Ti2IrSi3 (P4/mmm)

Ti2IrSi3 was built from Ru2IrSi3 (P4/mmm; itself made from RuSi by substitution) by replacing Ru by Ti.

How was it computed?
r2SCAN: meta-GGA DFT (our DFT code), gave the structure
PBEsol: plane-wave DFT (our DFT code), relaxed for itself

Computing times, on virtual CPUs of a shared AMD EPYC server
Method | k-points | One run
r2SCAN (our DFT code) | 14×14×5 | 49 s on 1 CPU
PBEsol (our DFT code) | 14×14×5 | 27 s on 1 CPU
MS2 (VASP) | 14×14×5 | not given
TM (VASP) | 14×14×5 | not given
HSE06 (our DFT code) | 11×11×4 | 28 s on 4 CPUs
HSEsol (our DFT code) | 11×11×4 | 33 s on 4 CPUs
PBEsol+DMFT (w2dynamics) | 16×16×4 | not given
One run is the wall time to compute the 6-atom cell from scratch, at fixed geometry with those k-points, plus any analysis of its bands, orbitals and charges, which differs between methods. DMFT's k-points and times are for primitive cells, which can have fewer atoms, and one run covers its bands and all the iterations of its loop.

The cell's proportions changed by 26% as it relaxed. The plasma energy is the unscreened one, from the bands' slopes on the Fermi surface, which was sampled on a fine grid of its own, and not on the k-mesh. It is not the plasmon's energy, which is shifted by transitions between bands. Among metals that have been measured, Drude fits to optical data mostly come within 10% of such values for simple and noble metals. They are up to about 40% lower for transition metals and their compounds, and lower still for strongly correlated ones. The mean over directions is a root mean square. Spin-orbit coupling can matter with Ir: in tests on metals with 5d elements, it lowered the plasma energy by 5% typically and 17% at most. The product ρλ of resistivity and mean free path follows from the Fermi surface alone, which was sampled on a fine grid of its own, and not on the k-mesh. It assumes one mean free path λ for all electrons, and gives neither ρ nor λ by itself. The smaller it is, the less resistivity a thin film's or wire's surfaces add. As a guide to real films it is rough: among metals that have been measured, fits to resistivity against thickness match it for some, and are larger for most, at times tenfold. The mean over directions is a harmonic one, and can be far from the value in any one direction: here the values in the basal plane and along c differ by a factor of up to 1.5. Spin-orbit coupling can matter with Ir: in tests on W and Pt, it raised ρλ by 10 to 25%.

What does the calculation predict?
Formation energy (eV/atom): r2SCAN gives −0.492, PBEsol gives −0.576
Volume per atom (Å³): r2SCAN gives 13.97, PBEsol gives 13.81
Drude plasma energy (mean over directions), in eV: r2SCAN gives 4.11, PBEsol gives 4.22
Resistivity times mean free path, ρλ (mean over directions), in 10⁻¹⁶ Ω m²: r2SCAN gives 13.6, PBEsol gives 12.9

It has no band gap in r2SCAN, and the states at the Fermi level are mainly Ti d. It has none in HSE06 or HSEsol either. Dynamical mean-field theory (PBEsol+DMFT in w2dynamics; U = 3.7 eV and J = 0.57 eV on Ti d) describes the paramagnet at 600 K. Such results depend on U and J. The paramagnet is a Fermi liquid. It has a mass enhancement of 1.1 and no large unscreened d moment.

What is known of its stability?
At 0 K, PBEsol finds an imaginary vibration in a supercell of 300 atoms, which may only come from too few k-points.

Where are the atoms?
The crystal is tetragonal (P4/mmm). Its primitive cell in POSCAR format:
Ti2IrSi3
1.0
2.8142 0 0
0 2.8142 0
0 0 10.5811
Si Ti Ir
3 2 1
Direct
0.5 0.5 0
0.5 0.5 0.3467
0.5 0.5 0.6533
0 0 0.8239
0 0 0.1761
0 0 0.5